Relaxed structures: Sn3Ge6Si

One point defect at a time was put into Sn3Ge6Si: Sn vacancy (site 2 of 3); Sn vacancy (site 3 of 3); Li interstitial. The perfect cell has 30 atoms. Its lattice was held, and the atoms relaxed.

Sn3Ge6Si (Cm), relaxed in PBE (GPAW):
{"group": "Cm", "cell": {"a": 7.362, "b": 4.251, "c": 17.488, "beta": 98.07}, "sites": [["Ge", "2a", 0.0485, 0, 0.1454], ["Ge", "2a", 0.1551, 0.5, 0.9647], ["Ge", "2a", 0.2036, 0, 0.61], ["Ge", "2a", 0.2509, 0, 0.753], ["Ge", "2a", 0.396, 0, 0.1886], ["Ge", "2a", 0.4438, 0, 0.3324], ["Si", "2a", 0.0018, 0, 0.0049], ["Sn", "2a", 0.1031, 0.5, 0.8096], ["Sn", "2a", 0.2958, 0.5, 0.3882], ["Sn", "2a", 0.3513, 0.5, 0.5532]]}

A neutral Sn vacancy (site 2 of 3) in Sn3Ge6Si (Cm), 30-atom cell, relaxed in PBE (GPAW):
29
Lattice="6.376 -3.6812 0 6.376 3.6812 0 -2.1253 1.2271 17.3153" pbc="T T T"
Si 6.367 -3.668 0.074
Si 4.235 0.001 0.074
Si 8.497 0.002 0.057
Ge 0.006 0.002 2.548
Ge 4.251 -0.006 2.548
Ge 8.513 -0.007 2.534
Ge 6.384 -1.208 3.309
Ge 4.274 2.441 3.316
Ge 8.488 2.437 3.309
Ge 6.404 -1.159 5.835
Ge 4.349 2.397 5.847
Ge 8.456 2.395 5.835
Sn 4.28 -2.466 6.785
Sn 2.151 1.207 6.785
Sn 6.411 1.207 7.162
Sn 4.266 -2.432 9.688
Sn 2.114 1.202 9.688
Ge 8.129 0.215 10.384
Ge 4.648 0.259 10.412
Ge 6.35 3.207 10.412
Ge 4.223 0.017 12.901
Ge 8.478 0.014 12.888
Ge 6.347 3.696 12.901
Sn 6.353 -1.183 13.938
Sn 8.451 2.452 13.938
Sn 4.251 2.454 13.951
Ge 2.125 -1.216 16.675
Ge 6.366 -1.232 16.675
Ge 4.229 2.466 16.688

A neutral Sn vacancy (site 3 of 3) in Sn3Ge6Si (Cm), 30-atom cell, relaxed in PBE (GPAW):
29
Lattice="6.376 -3.6812 0 6.376 3.6812 0 -2.1253 1.2271 17.3153" pbc="T T T"
Si 0.001 0.014 0.119
Si 4.239 -0.008 0.119
Si 8.514 -0.007 0.104
Ge 4.257 -0.003 2.598
Ge 8.508 -0.004 2.586
Ge 6.382 3.677 2.598
Ge 6.384 -1.201 3.381
Ge 4.281 2.437 3.388
Ge 8.482 2.434 3.381
Ge 6.403 -0.731 5.923
Ge 4.642 2.228 5.937
Ge 8.085 2.183 5.923
Sn 4.272 -2.432 6.636
Sn 2.117 1.197 6.636
Sn 6.373 1.229 9.136
Sn 4.25 -2.447 9.537
Sn 2.119 1.224 9.537
Ge 4.324 0.049 10.466
Ge 8.43 0.041 10.457
Ge 6.37 3.593 10.466
Ge 4.262 0.021 12.973
Ge 8.478 0.013 12.967
Ge 6.364 3.661 12.973
Sn 2.127 -1.22 13.987
Sn 6.371 -1.232 13.987
Sn 4.237 2.462 14.008
Ge 2.13 -1.223 16.722
Ge 6.375 -1.233 16.722
Ge 4.245 2.457 16.751

A neutral Li interstitial in Sn3Ge6Si (Cm), 30-atom cell, relaxed in PBE (GPAW):
31
Lattice="6.376 -3.6812 0 6.376 3.6812 0 -2.1253 1.2271 17.3153" pbc="T T T"
Si 6.412 -3.641 0.016
Si 4.273 0.047 0.098
Si 8.525 0.049 0.098
Ge 0.025 0.046 2.433
Ge 4.277 0.042 2.529
Ge 8.531 0.047 2.529
Ge 2.156 -1.184 3.275
Ge 6.402 -1.17 3.278
Ge 4.267 2.494 3.278
Li 0.02 0.049 5.014
Ge 2.201 -1.21 5.805
Ge 6.398 -1.114 5.806
Ge 4.216 2.47 5.806
Sn 4.303 -2.423 6.823
Sn 2.113 1.258 6.823
Sn 6.396 1.314 6.823
Sn 4.28 -2.41 9.675
Sn 2.159 1.269 9.673
Sn 6.409 1.268 9.673
Ge 0.033 0.042 10.612
Ge 4.283 0.044 10.617
Ge 8.532 0.042 10.617
Ge 0.032 0.042 13.092
Ge 4.28 0.04 13.099
Ge 8.534 0.046 13.099
Sn 2.151 -1.181 14.045
Sn 6.41 -1.185 14.037
Sn 4.284 2.496 14.037
Ge 2.138 -1.173 16.731
Ge 6.423 -1.176 16.722
Ge 4.283 2.48 16.722
